Relaxed structures: CoNiSn4

In CoNiSn4, every Co atom was replaced by Cu or Ir. Each began in the structure of CoNiSn4, and the atoms and the lattice relaxed within its symmetry.

CoNiSn4 (P4/mmm), relaxed in r2SCAN (our DFT code):
{"group": "P4/mmm", "cell": {"a": 4.365, "c": 6.163}, "sites": [["Co", "1a", 0, 0, 0], ["Ni", "1d", 0.5, 0.5, 0.5], ["Sn", "4i", 0, 0.5, 0.2477]]}

CoNiSn4 (P4/mmm), relaxed in AM05 (VASP):
{"group": "P4/mmm", "cell": {"a": 4.343, "c": 6.129}, "sites": [["Co", "1a", 0, 0, 0], ["Ni", "1d", 0.5, 0.5, 0.5], ["Sn", "4i", 0, 0.5, 0.2475]]}

CoNiSn4 (P4/mmm), relaxed in BEEF-vdW (VASP):
{"group": "P4/mmm", "cell": {"a": 4.452, "c": 6.27}, "sites": [["Co", "1a", 0, 0, 0], ["Ni", "1d", 0.5, 0.5, 0.5], ["Sn", "4i", 0, 0.5, 0.2475]]}

CoNiSn4 (P4/mmm), relaxed in r2SCAN+rVV10 (our DFT code):
{"group": "P4/mmm", "cell": {"a": 4.346, "c": 6.139}, "sites": [["Co", "1a", 0, 0, 0], ["Ni", "1d", 0.5, 0.5, 0.5], ["Sn", "4i", 0, 0.5, 0.2477]]}

CoNiSn4 (P4/mmm), relaxed in HSE06 (our DFT code):
{"group": "P4/mmm", "cell": {"a": 4.354, "c": 6.124}, "sites": [["Co", "1a", 0, 0, 0], ["Ni", "1d", 0.5, 0.5, 0.5], ["Sn", "4i", 0, 0.5, 0.2476]]}

CoNiSn4 (P4/mmm), relaxed in HISS (our DFT code):
{"group": "P4/mmm", "cell": {"a": 4.327, "c": 6.069}, "sites": [["Co", "1a", 0, 0, 0], ["Ni", "1d", 0.5, 0.5, 0.5], ["Sn", "4i", 0, 0.5, 0.2477]]}

CoNiSn4 (P4/mmm), relaxed in LDA (SIESTA):
{"group": "P4/mmm", "cell": {"a": 4.317, "c": 6.097}, "sites": [["Co", "1a", 0, 0, 0], ["Ni", "1d", 0.5, 0.5, 0.5], ["Sn", "4i", 0, 0.5, 0.2479]]}

CuNiSn4 (P4/mmm), relaxed in AM05 (VASP):
{"group": "P4/mmm", "cell": {"a": 4.44, "c": 6.317}, "sites": [["Cu", "1a", 0, 0, 0], ["Ni", "1d", 0.5, 0.5, 0.5], ["Sn", "4i", 0, 0.5, 0.2557]]}

CuNiSn4 (P4/mmm), relaxed in BEEF-vdW (VASP):
{"group": "P4/mmm", "cell": {"a": 4.554, "c": 6.49}, "sites": [["Cu", "1a", 0, 0, 0], ["Ni", "1d", 0.5, 0.5, 0.5], ["Sn", "4i", 0, 0.5, 0.2565]]}

CuNiSn4 (P4/mmm), relaxed in r2SCAN+rVV10 (our DFT code):
{"group": "P4/mmm", "cell": {"a": 4.445, "c": 6.32}, "sites": [["Cu", "1a", 0, 0, 0], ["Ni", "1d", 0.5, 0.5, 0.5], ["Sn", "4i", 0, 0.5, 0.2555]]}

CuNiSn4 (P4/mmm), relaxed in HSE06 (our DFT code):
{"group": "P4/mmm", "cell": {"a": 4.505, "c": 6.255}, "sites": [["Cu", "1a", 0, 0, 0], ["Ni", "1d", 0.5, 0.5, 0.5], ["Sn", "4i", 0, 0.5, 0.2561]]}

CuNiSn4 (P4/mmm), relaxed in HISS (our DFT code):
{"group": "P4/mmm", "cell": {"a": 4.484, "c": 6.217}, "sites": [["Cu", "1a", 0, 0, 0], ["Ni", "1d", 0.5, 0.5, 0.5], ["Sn", "4i", 0, 0.5, 0.2563]]}

IrNiSn4 (P4/mmm), relaxed in AM05 (VASP):
{"group": "P4/mmm", "cell": {"a": 4.437, "c": 6.222}, "sites": [["Ir", "1a", 0, 0, 0], ["Ni", "1d", 0.5, 0.5, 0.5], ["Sn", "4i", 0, 0.5, 0.2559]]}

IrNiSn4 (P4/mmm), relaxed in BEEF-vdW (VASP):
{"group": "P4/mmm", "cell": {"a": 4.54, "c": 6.366}, "sites": [["Ir", "1a", 0, 0, 0], ["Ni", "1d", 0.5, 0.5, 0.5], ["Sn", "4i", 0, 0.5, 0.2555]]}

IrNiSn4 (P4/mmm), relaxed in HSE06 (our DFT code):
{"group": "P4/mmm", "cell": {"a": 4.447, "c": 6.224}, "sites": [["Ir", "1a", 0, 0, 0], ["Ni", "1d", 0.5, 0.5, 0.5], ["Sn", "4i", 0, 0.5, 0.2556]]}

IrNiSn4 (P4/mmm), relaxed in HISS (our DFT code):
{"group": "P4/mmm", "cell": {"a": 4.428, "c": 6.164}, "sites": [["Ir", "1a", 0, 0, 0], ["Ni", "1d", 0.5, 0.5, 0.5], ["Sn", "4i", 0, 0.5, 0.2561]]}

IrNiSn4 (P4/mmm), relaxed in LDA (SIESTA):
{"group": "P4/mmm", "cell": {"a": 4.413, "c": 6.193}, "sites": [["Ir", "1a", 0, 0, 0], ["Ni", "1d", 0.5, 0.5, 0.5], ["Sn", "4i", 0, 0.5, 0.2569]]}

IrNiSn4 (P4/mmm), held on the lattice of CoNiSn4, relaxed in r2SCAN (our DFT code):
{"group": "P4/mmm", "cell": {"a": 4.365, "c": 6.164}, "sites": [["Ir", "1a", 0, 0, 0], ["Ni", "1d", 0.5, 0.5, 0.5], ["Sn", "4i", 0, 0.5, 0.2574]]}

IrNiSn4 (P4/mmm), held on the lattice of CoNiSn4, relaxed in PBEsol (our DFT code):
{"group": "P4/mmm", "cell": {"a": 4.348, "c": 6.135}, "sites": [["Ir", "1a", 0, 0, 0], ["Ni", "1d", 0.5, 0.5, 0.5], ["Sn", "4i", 0, 0.5, 0.2577]]}

IrNiSn4 (P4/mmm), held on the lattice of CoNiSn4, relaxed in AM05 (VASP):
{"group": "P4/mmm", "cell": {"a": 4.343, "c": 6.129}, "sites": [["Ir", "1a", 0, 0, 0], ["Ni", "1d", 0.5, 0.5, 0.5], ["Sn", "4i", 0, 0.5, 0.2572]]}

IrNiSn4 (P4/mmm), held on the lattice of CoNiSn4, relaxed in BEEF-vdW (VASP):
{"group": "P4/mmm", "cell": {"a": 4.452, "c": 6.27}, "sites": [["Ir", "1a", 0, 0, 0], ["Ni", "1d", 0.5, 0.5, 0.5], ["Sn", "4i", 0, 0.5, 0.2569]]}

IrNiSn4 (P4/mmm), held on the lattice of CoNiSn4, relaxed in r2SCAN+rVV10 (our DFT code):
{"group": "P4/mmm", "cell": {"a": 4.346, "c": 6.138}, "sites": [["Ir", "1a", 0, 0, 0], ["Ni", "1d", 0.5, 0.5, 0.5], ["Sn", "4i", 0, 0.5, 0.2576]]}

IrNiSn4 (P4/mmm), held on the lattice of CoNiSn4, relaxed in HSE06 (our DFT code):
{"group": "P4/mmm", "cell": {"a": 4.354, "c": 6.125}, "sites": [["Ir", "1a", 0, 0, 0], ["Ni", "1d", 0.5, 0.5, 0.5], ["Sn", "4i", 0, 0.5, 0.2571]]}

IrNiSn4 (P4/mmm), held on the lattice of CoNiSn4, relaxed in HISS (our DFT code):
{"group": "P4/mmm", "cell": {"a": 4.327, "c": 6.069}, "sites": [["Ir", "1a", 0, 0, 0], ["Ni", "1d", 0.5, 0.5, 0.5], ["Sn", "4i", 0, 0.5, 0.2577]]}

IrNiSn4 (P4/mmm), held on the lattice of CoNiSn4, relaxed in LDA (SIESTA):
{"group": "P4/mmm", "cell": {"a": 4.317, "c": 6.097}, "sites": [["Ir", "1a", 0, 0, 0], ["Ni", "1d", 0.5, 0.5, 0.5], ["Sn", "4i", 0, 0.5, 0.2583]]}
